Relaxed structures: Y2In

A uniaxial stress strained Y2In along [1-100]. Positive strain is tensile. The atoms and the rest of the lattice relaxed, so that the only stress is the imposed one.

Y2In (P63/mmc), relaxed in r2SCAN:
{"group": "P6_3/mmc", "cell": {"a": 5.392, "c": 6.776}, "sites": [["In", "2d", "1/3", "2/3", 0.75], ["Y", "2a", 0, 0, 0], ["Y", "2c", "1/3", "2/3", 0.25]]}

Y2In (P63/mmc), relaxed in r2SCAN+SOC:
{"group": "P6_3/mmc", "cell": {"a": 5.392, "c": 6.77}, "sites": [["In", "2d", "1/3", "2/3", 0.75], ["Y", "2a", 0, 0, 0], ["Y", "2c", "1/3", "2/3", 0.25]]}

Y2In (P63/mmc), relaxed in HSE06:
{"group": "P6_3/mmc", "cell": {"a": 5.39, "c": 6.813}, "sites": [["In", "2d", "1/3", "2/3", 0.75], ["Y", "2a", 0, 0, 0], ["Y", "2c", "1/3", "2/3", 0.25]]}

Y2In (P63/mmc), -1.2% uniaxial strain along [1-100], relaxed in r2SCAN:
{"group": "Cmcm", "cell": {"a": 5.432, "b": 9.227, "c": 6.785}, "sites": [["In", "4c", 0, 0.3303, 0.25], ["Y", "4a", 0, 0, 0], ["Y", "4c", 0, 0.3344, 0.75]]}

Y2In (P63/mmc), -1.2% uniaxial strain along [1-100], relaxed in PBEsol:
{"group": "Cmcm", "cell": {"a": 5.367, "b": 9.118, "c": 6.66}, "sites": [["In", "4c", 0, 0.3306, 0.25], ["Y", "4a", 0, 0, 0], ["Y", "4c", 0, 0.3343, 0.75]]}

Y2In (P63/mmc), -1.2% uniaxial strain along [1-100], relaxed in r2SCAN+SOC:
{"group": "Cmcm", "cell": {"a": 5.432, "b": 9.227, "c": 6.779}, "sites": [["In", "4c", 0, 0.3303, 0.25], ["Y", "4a", 0, 0, 0], ["Y", "4c", 0, 0.3344, 0.75]]}

Y2In (P63/mmc), -1.2% uniaxial strain along [1-100], relaxed in HSE06:
{"group": "Cmcm", "cell": {"a": 5.429, "b": 9.223, "c": 6.821}, "sites": [["In", "4c", 0, 0.3298, 0.25], ["Y", "4a", 0, 0, 0], ["Y", "4c", 0, 0.3347, 0.75]]}

Y2In (P63/mmc), +1.2% uniaxial strain along [1-100], relaxed in r2SCAN:
{"group": "Cmcm", "cell": {"a": 5.35, "b": 9.451, "c": 6.769}, "sites": [["In", "4c", 0, 0.3367, 0.75], ["Y", "4a", 0, 0, 0], ["Y", "4c", 0, 0.3319, 0.25]]}

Y2In (P63/mmc), +1.2% uniaxial strain along [1-100], relaxed in PBEsol:
{"group": "Cmcm", "cell": {"a": 5.287, "b": 9.34, "c": 6.643}, "sites": [["In", "4c", 0, 0.3364, 0.75], ["Y", "4a", 0, 0, 0], ["Y", "4c", 0, 0.332, 0.25]]}

Y2In (P63/mmc), +1.2% uniaxial strain along [1-100], relaxed in r2SCAN+SOC:
{"group": "Cmcm", "cell": {"a": 5.349, "b": 9.451, "c": 6.764}, "sites": [["In", "4c", 0, 0.3367, 0.75], ["Y", "4a", 0, 0, 0], ["Y", "4c", 0, 0.3319, 0.25]]}

Y2In (P63/mmc), +1.2% uniaxial strain along [1-100], relaxed in HSE06:
{"group": "Cmcm", "cell": {"a": 5.347, "b": 9.447, "c": 6.807}, "sites": [["In", "4c", 0, 0.3371, 0.75], ["Y", "4a", 0, 0, 0], ["Y", "4c", 0, 0.3317, 0.25]]}

Y2In (P63/mmc), +2.4% uniaxial strain along [1-100], relaxed in r2SCAN:
{"group": "Cmcm", "cell": {"a": 5.306, "b": 9.563, "c": 6.765}, "sites": [["In", "4c", 0, 0.3402, 0.75], ["Y", "4a", 0, 0, 0], ["Y", "4c", 0, 0.3301, 0.25]]}

Y2In (P63/mmc), +2.4% uniaxial strain along [1-100], relaxed in PBEsol:
{"group": "Cmcm", "cell": {"a": 5.244, "b": 9.45, "c": 6.638}, "sites": [["In", "4c", 0, 0.3398, 0.75], ["Y", "4a", 0, 0, 0], ["Y", "4c", 0, 0.3303, 0.25]]}

Y2In (P63/mmc), +2.4% uniaxial strain along [1-100], relaxed in r2SCAN+SOC:
{"group": "Cmcm", "cell": {"a": 5.305, "b": 9.563, "c": 6.76}, "sites": [["In", "4c", 0, 0.3403, 0.75], ["Y", "4a", 0, 0, 0], ["Y", "4c", 0, 0.3301, 0.25]]}

Y2In (P63/mmc), +2.4% uniaxial strain along [1-100], relaxed in HSE06:
{"group": "Cmcm", "cell": {"a": 5.303, "b": 9.559, "c": 6.803}, "sites": [["In", "4c", 0, 0.341, 0.75], ["Y", "4a", 0, 0, 0], ["Y", "4c", 0, 0.3299, 0.25]]}

Y2In (P63/mmc), +2.4% uniaxial strain along [1-100], other dimensions held, relaxed in r2SCAN:
{"group": "Cmcm", "cell": {"a": 5.392, "b": 9.563, "c": 6.776}, "sites": [["In", "4c", 0, 0.3375, 0.75], ["Y", "4a", 0, 0, 0], ["Y", "4c", 0, 0.3314, 0.25]]}

Y2In (P63/mmc), +2.4% uniaxial strain along [1-100], other dimensions held, relaxed in PBEsol:
{"group": "Cmcm", "cell": {"a": 5.328, "b": 9.45, "c": 6.65}, "sites": [["In", "4c", 0, 0.3373, 0.75], ["Y", "4a", 0, 0, 0], ["Y", "4c", 0, 0.3315, 0.25]]}

Y2In (P63/mmc), +2.4% uniaxial strain along [1-100], other dimensions held, relaxed in r2SCAN+SOC:
{"group": "Cmcm", "cell": {"a": 5.392, "b": 9.563, "c": 6.77}, "sites": [["In", "4c", 0, 0.3375, 0.75], ["Y", "4a", 0, 0, 0], ["Y", "4c", 0, 0.3314, 0.25]]}

Y2In (P63/mmc), +2.4% uniaxial strain along [1-100], other dimensions held, relaxed in HSE06:
{"group": "Cmcm", "cell": {"a": 5.39, "b": 9.559, "c": 6.813}, "sites": [["In", "4c", 0, 0.3381, 0.75], ["Y", "4a", 0, 0, 0], ["Y", "4c", 0, 0.3312, 0.25]]}
